Computed properties of In2RuFeO6 (R3)

In2RuFeO6 was modelled from Bi2RuFeO6 (R3; itself made from BiFeO3 by substitution) by replacing Bi by In.

Method
We optimised the atoms and lattice with plane-wave PBEsol in VASP, keeping the symmetry. For comparison we relaxed it with the machine-learned potential MACE-MPA-0.

Computing times, on virtual CPUs of a shared server
Method | k-points | One run
PBEsol (VASP) | 7×7×7 | 3.5 min on 4 CPUs
r2SCAN (VASP) | 7×7×7 | 3.5 min on 12 CPUs
MACE-MPA-0 | n/a | under 1 s on 1 CPU
One run is the wall time to compute the 10-atom cell from scratch, at fixed geometry with those k-points, plus any analysis of its bands, orbitals and charges, which differs between methods.

The density of states is a broadened average over interpolated bands, and can be 20% or more from the value at the Fermi level itself. PBEsol often misses the gap of magnetic compounds like this one. The spins were started parallel, and another order may lie lower. A review of the runs doubts the density of states, as the average over energy may be far from the value at the Fermi level itself, and can even change the other way.

Structure
The crystal is trigonal (R3). Its primitive cell in POSCAR format:
In2RuFeO6
1.0
0 3.087 4.5751
-2.6734 -1.5435 4.5751
2.6734 -1.5435 4.5751
O Fe Ru In
6 1 1 2
Direct
0.0821 0.8379 0.4371
0.8379 0.4371 0.0821
0.4371 0.0821 0.8379
0.5868 0.9336 0.3399
0.9336 0.3399 0.5868
0.3399 0.5868 0.9336
0.2225 0.2225 0.2225
0.7126 0.7126 0.7126
0.4974 0.4974 0.4974
0.0039 0.0039 0.0039

Properties
Property | PBEsol | MACE-MPA-0
Formation energy (eV/atom) | −1.287 | n/a
Spin moment per atom (μB) | 0.35 | n/a
Volume per atom (Å³) | 11.33 | 12.06
Bulk modulus (GPa) | n/a | 143
Density of states at E_F (states/eV per atom) | 0.74 | n/a

It has no band gap in PBEsol, and the states at the Fermi level are mainly Ru d and Fe d.

Stability
At 0 K, MACE-MPA-0 finds no imaginary vibration in a supercell of 80 atoms.